Magnetic moments of Ta2CoC2 (P4/mnc)

The starting structure is that of Ta2OsB2 (P4/mnc), with Os replaced by Co, and B replaced by C.

Method
VASP relaxed the atoms and the lattice in PBE, with PBE PAW potentials (C, Co, Ta_pv), a 520 eV cutoff, Gaussian smearing of 0.1 eV and 5×5×4 k-points along the computed cell's own vectors. The spins are collinear and spin–orbit coupling is left out, so no moment has an orbital part. An atom's moment is the part within a sphere round it, so the atoms' moments needn't add up to the cell's.

Computing times, on virtual CPUs of a shared Intel Xeon server
Method | k-points | Work | Runs | Total CPU time
PBE (VASP) | 5×5×4 | 1 cell of 20 atoms, relaxed | 6 | 96 min
A total includes any relaxation, mostly from another method's geometry, and further runs for band edges, spin states, other properties or references, whose cells and meshes can differ.

A machine-learned potential finds that the relaxed structure, once disturbed, distorts and gains about 83 meV per atom or more. The PBE formation energy is against the pure elements, each relaxed by the same method, and has no fitted corrections. In a test on known compounds, such values lay typically 0.05 eV per atom from measured enthalpies, and over 0.18 in one case of ten. It doesn't show whether the crystal is stable against other compounds.

Results
Net spin moment of the 20-atom cell: PBE gives 0.00 μB
Formation energy: PBE gives 0.019 eV/atom
Volume: PBE gives 10.60 Å³ per atom

In PBE the state given has no atom with a moment of 0.1 μB or more, and no gap or one of under 0.1 eV. Its spins started with sizes of 2.5 μB on Co. The crystal was first relaxed from a start with parallel spins, and two other patterns of signs were then tried at that geometry. Both ended with much the same moments as the first. An order that wasn't tried may lie lower. The relaxation kept the symmetry of the atoms and their starting spins. Any distortions of under 0.02 Å were then averaged out.

Structure
The crystal is tetragonal, P4/mnc (No. 128), with a = 5.798 Å, c = 6.304 Å. These and the sites are of the conventional cell, and the computed one has 20 atoms.

Element | Site | Position | Spin moment in PBE (μB)
C | 8g | 0.0999, 0.4001, 1/4 | 0.00
Co | 4e | 0, 0, 0.2805 | 0.00
Ta | 8h | 0.3076, 0.1754, 0 | 0.00